MgNbNi2 (Fm-3m)

This crystal was built from MgNbCo2 (Fm-3m) by replacing Co by Fe, then replacing Fe by Ni.

How was it computed?
r2SCAN: meta-GGA DFT (our DFT code), gave the structure
HSE06: hybrid DFT (our DFT code), relaxed for itself
PBEsol: plane-wave DFT (our DFT code), relaxed for itself
PET-OMat-S: machine-learned potential, relaxed for itself

Computing times, on virtual CPUs of a shared AMD EPYC server
Method | k-points | One run
r2SCAN (our DFT code) | 12×12×12 | 28 s on 1 CPU
r2SCAN (VASP) | 12×12×12 | not given
PBEsol (our DFT code) | 12×12×12 | 18 s on 1 CPU
TPSS (VASP) | 12×12×12 | not given
MN15-L (VASP) | 12×12×12 | not given
HISS (our DFT code) | 10×10×10 | 28 s on 6 CPUs
HSE06 (our DFT code) | 10×10×10 | 26 s on 6 CPUs
RPA@PBEsol (VASP) | n/a | not given
PET-OMat-S | n/a | under 1 s on 1 CPU
One run is the wall time to compute the 4-atom cell from scratch, at fixed geometry with those k-points, plus any analysis of its bands, orbitals and charges, which differs between methods. The RPA's time for a cell covers about twenty starts of its program, on the primitive cell and several k-meshes, which count as one run.

The properties listed below are for a state with no moment on Ni. The Fermi velocity is from interpolated bands, which at times puts it 10 to 20% too low. HSE06 tends to make a metal's bands too wide and its moments too large, so a GGA is often nearer to measurement. The density of states is a broadened average over interpolated bands, and can be 20% or more from the value at the Fermi level itself.

What does the calculation predict?
Property | r2SCAN | HSE06 | PBEsol | PET-OMat-S
Formation energy (eV/atom) | −0.115 | −0.079 | −0.132 | −0.143
Volume per atom (Å³) | 13.87 | 13.80 | 13.69 | 14.17
Bulk modulus (GPa) | 159 | 158 | 161 | 144
Density of states at E_F (states/eV per atom) | 0.94 | 0.78 | 0.97 | n/a
Shear modulus (GPa) | 58 | 51 | 60 | 56
Debye temperature from elasticity (K) | 401 | 377 | 404 | 393
Highest phonon at Γ (cm⁻¹) | n/a | n/a | 325 | 314
Mean Fermi velocity (10⁵ m/s) | 3.0 | 3.7 | 2.8 | n/a

It has no band gap in r2SCAN, and the states at the Fermi level are mainly Ni d and Nb d. It has none in HISS or HSE06 either.

What is known of its stability?
At 0 K, PBEsol finds no imaginary vibration at the zone centre. The RPA's numerical error is about 5 meV per atom in a crystal with a clear gap and 15 in one without (40 in a magnetic metal), or at times three times that, so it doesn't resolve smaller differences. Its formation energies count from magnetic elements whose own energies can be 0.1 to 0.2 eV per atom off. In RPA@PBEsol (VASP), at the r2SCAN geometry and so with some strain energy, this crystal's formation energy from the elements is −0.139 eV/atom.

Where are the atoms?
The crystal is cubic (Fm-3m). Its primitive cell in fractional coordinates:
a, b, c = 4.281, 4.281, 4.281 Å; α, β, γ = 60°, 60°, 60°
Mg 0 0 0
Ni 0.25 0.25 0.25
Ni 0.75 0.75 0.75
Nb 0.5 0.5 0.5